Relaxed structures: SmYCo

Biaxial strain was applied to SmYCo in the (100) plane. Positive strain is tensile. Indices refer to the conventional cell of the ordered crystal (Immm). The atoms and the rest of the lattice relaxed, so that the only stress is the imposed one.

SmYCo (Immm), -1% biaxial strain in the (100) plane, spin-polarized, relaxed in PBEsol (VASP) (doubtful):
{"group": "Immm", "cell": {"a": 3.701, "b": 6.756, "c": 11.559}, "sites": [["Co", "4j", 0, 0.5, 0.3984], ["Sm", "4i", 0, 0, 0.272], ["Y", "4g", 0, 0.2469, 0]]}

SmYCo (Immm), -0.5% biaxial strain in the (100) plane, spin-polarized, relaxed in PBEsol (VASP) (doubtful):
{"group": "Immm", "cell": {"a": 3.688, "b": 6.79, "c": 11.618}, "sites": [["Co", "4j", 0, 0.5, 0.3991], ["Sm", "4i", 0, 0, 0.2715], ["Y", "4g", 0, 0.2468, 0]]}

SmYCo (Immm), +0.5% biaxial strain in the (100) plane, spin-polarized, relaxed in PBEsol (VASP) (doubtful):
{"group": "Immm", "cell": {"a": 3.665, "b": 6.858, "c": 11.735}, "sites": [["Co", "4j", 0, 0.5, 0.4004], ["Sm", "4i", 0, 0, 0.2703], ["Y", "4g", 0, 0.2466, 0]]}

SmYCo (Immm), +1% biaxial strain in the (100) plane, spin-polarized, relaxed in PBEsol (VASP) (doubtful):
{"group": "Immm", "cell": {"a": 3.652, "b": 6.892, "c": 11.793}, "sites": [["Co", "4j", 0, 0.5, 0.4008], ["Sm", "4i", 0, 0, 0.2699], ["Y", "4g", 0, 0.2463, 0]]}

SmYCo (Immm), +1% biaxial strain in the (100) plane, other dimensions held, spin-polarized, relaxed in PBEsol (VASP) (doubtful):
{"group": "Immm", "cell": {"a": 3.675, "b": 6.892, "c": 11.793}, "sites": [["Co", "4j", 0, 0.5, 0.4012], ["Sm", "4i", 0, 0, 0.2697], ["Y", "4g", 0, 0.2459, 0]]}
